Crystal record: Au5Ag4Sn (P3m1)

Au5Ag4Sn was modelled from Au5In4Bi (P3m1; itself made from Au3In2 by substitution) by replacing In by Ag, then replacing Bi by Sn.

Structure relaxed by r2SCAN in our DFT code. Relaxed separately: PBEsol (our DFT code).

Computing times, on virtual CPUs of a shared AMD EPYC server
Method | k-points | One run
r2SCAN (our DFT code) | 8×8×3 | 74 s on 1 CPU
r2SCAN (VASP) | 8×8×3 | not given
PBEsol (our DFT code) | 8×8×3 | 48 s on 1 CPU
MS-PBEl (VASP) | 8×8×3 | not given
r2SCAN+SOC (our DFT code) | 8×8×3 | 87 s on 2 CPUs
HSE06 (our DFT code) | 8×8×3 | 69 s on 8 CPUs
HISS (our DFT code) | 8×8×3 | 77 s on 8 CPUs
One run is the wall time to compute the 10-atom cell from scratch, at fixed geometry with those k-points, plus any analysis of its bands, orbitals and charges, which differs between methods.

A machine-learned potential finds that this structure, once disturbed, distorts and gains at least 42 meV per atom. The density of states is a broadened average over interpolated bands, and can be 20% or more from the value at the Fermi level itself.

The crystal is trigonal (P3m1). Its primitive cell in extended XYZ format, in Å:
10
Lattice="4.5418 0 0 -2.2709 3.9333 0 0 0 11.3572" pbc="T T T"
Ag 2.271 1.311 1.984
Ag 0 2.622 3.615
Ag 2.271 1.311 7.793
Ag 0 2.622 9.372
Au 2.271 1.311 4.702
Au 0 2.622 0.875
Au 0 0 0.048
Au 2.271 1.311 10.514
Au 0 0 5.618
Sn 0 2.622 6.587

Method | Formation energy (eV/atom) | Volume per atom (Å³) | Density of states at E_F (states/eV per atom)
r2SCAN | 0.080 | 20.29 | 0.26
PBEsol | 0.103 | 19.64 | 0.28

It has no band gap in r2SCAN. It has none in HSE06 or HISS either. The machine-learned potential SevenNet-0 has no result, as it relaxes the crystal to another structure.

In r2SCAN it is unstable against its elements.